Relaxed structures: Pb4Sn2SeTe5

In Pb4Sn2SeTe5, every Pb atom was replaced by Zn, Ge or Cd. Each began in the structure of Pb4Sn2SeTe5, and the atoms and the lattice relaxed within its symmetry.

Pb4Sn2SeTe5 (P3m1), relaxed in LDA (CP2K):
{"group": "P3m1", "cell": {"a": 4.425, "c": 21.707}, "sites": [["Pb", "1a", 0, 0, 0.2401], ["Pb", "1b", "1/3", "2/3", 0.4125], ["Pb", "1b", "1/3", "2/3", 0.9232], ["Pb", "1c", "2/3", "1/3", 0.5846], ["Se", "1b", "1/3", "2/3", 0.1618], ["Sn", "1a", 0, 0, 0.7537], ["Sn", "1c", "2/3", "1/3", 0.0929], ["Te", "1a", 0, 0, 0.0075], ["Te", "1a", 0, 0, 0.4964], ["Te", "1b", "1/3", "2/3", 0.6691], ["Te", "1c", "2/3", "1/3", 0.3242], ["Te", "1c", "2/3", "1/3", 0.8341]]}

Zn4Sn2SeTe5 (P3m1), unstable to distortion according to a learned potential, relaxed in PBEsol (our DFT code):
{"group": "P3m1", "cell": {"a": 4.102, "c": 20.083}, "sites": [["Se", "1b", "1/3", "2/3", 0.1836], ["Sn", "1a", 0, 0, 0.7447], ["Sn", "1c", "2/3", "1/3", 0.0995], ["Te", "1a", 0, 0, 0.4928], ["Te", "1a", 0, 0, 0.9986], ["Te", "1b", "1/3", "2/3", 0.65], ["Te", "1c", "2/3", "1/3", 0.3312], ["Te", "1c", "2/3", "1/3", 0.8437], ["Zn", "1a", 0, 0, 0.2559], ["Zn", "1b", "1/3", "2/3", 0.4107], ["Zn", "1b", "1/3", "2/3", 0.9226], ["Zn", "1c", "2/3", "1/3", 0.5666]]}

Ge4Sn2SeTe5 (P3m1), relaxed in PBEsol (our DFT code):
{"group": "P3m1", "cell": {"a": 4.212, "c": 21.079}, "sites": [["Ge", "1a", 0, 0, 0.2539], ["Ge", "1b", "1/3", "2/3", 0.4167], ["Ge", "1b", "1/3", "2/3", 0.9267], ["Ge", "1c", "2/3", "1/3", 0.5789], ["Se", "1b", "1/3", "2/3", 0.1712], ["Sn", "1a", 0, 0, 0.753], ["Sn", "1c", "2/3", "1/3", 0.1004], ["Te", "1a", 0, 0, 0.4884], ["Te", "1a", 0, 0, 0.9978], ["Te", "1b", "1/3", "2/3", 0.6503], ["Te", "1c", "2/3", "1/3", 0.3256], ["Te", "1c", "2/3", "1/3", 0.837]]}

Cd4Sn2SeTe5 (P3m1), unstable to distortion according to a learned potential, relaxed in PBEsol (our DFT code):
{"group": "P3m1", "cell": {"a": 4.277, "c": 20.757}, "sites": [["Cd", "1a", 0, 0, 0.2482], ["Cd", "1b", "1/3", "2/3", 0.4106], ["Cd", "1b", "1/3", "2/3", 0.9229], ["Cd", "1c", "2/3", "1/3", 0.5735], ["Se", "1b", "1/3", "2/3", 0.1738], ["Sn", "1a", 0, 0, 0.7484], ["Sn", "1c", "2/3", "1/3", 0.0964], ["Te", "1a", 0, 0, 0.0029], ["Te", "1a", 0, 0, 0.4954], ["Te", "1b", "1/3", "2/3", 0.6601], ["Te", "1c", "2/3", "1/3", 0.3281], ["Te", "1c", "2/3", "1/3", 0.8397]]}

Cd4Sn2SeTe5 (P3m1), unstable to distortion according to a learned potential, relaxed in LDA (CP2K):
{"group": "P3m1", "cell": {"a": 4.254, "c": 20.643}, "sites": [["Cd", "1a", 0, 0, 0.2479], ["Cd", "1b", "1/3", "2/3", 0.4106], ["Cd", "1b", "1/3", "2/3", 0.9229], ["Cd", "1c", "2/3", "1/3", 0.5738], ["Se", "1b", "1/3", "2/3", 0.173], ["Sn", "1a", 0, 0, 0.7485], ["Sn", "1c", "2/3", "1/3", 0.0963], ["Te", "1a", 0, 0, 0.0033], ["Te", "1a", 0, 0, 0.4954], ["Te", "1b", "1/3", "2/3", 0.6609], ["Te", "1c", "2/3", "1/3", 0.3278], ["Te", "1c", "2/3", "1/3", 0.8395]]}

Cd4Sn2SeTe5 (P3m1), held on the lattice of Pb4Sn2SeTe5, relaxed in PBEsol (our DFT code):
{"group": "P3m1", "cell": {"a": 4.476, "c": 22.004}, "sites": [["Cd", "1a", 0, 0, 0.2633], ["Cd", "1b", "1/3", "2/3", 0.4254], ["Cd", "1b", "1/3", "2/3", 0.932], ["Cd", "1c", "2/3", "1/3", 0.5848], ["Se", "1b", "1/3", "2/3", 0.1645], ["Sn", "1a", 0, 0, 0.7489], ["Sn", "1c", "2/3", "1/3", 0.1008], ["Te", "1a", 0, 0, 0.4901], ["Te", "1a", 0, 0, 0.9902], ["Te", "1b", "1/3", "2/3", 0.6504], ["Te", "1c", "2/3", "1/3", 0.3229], ["Te", "1c", "2/3", "1/3", 0.8268]]}
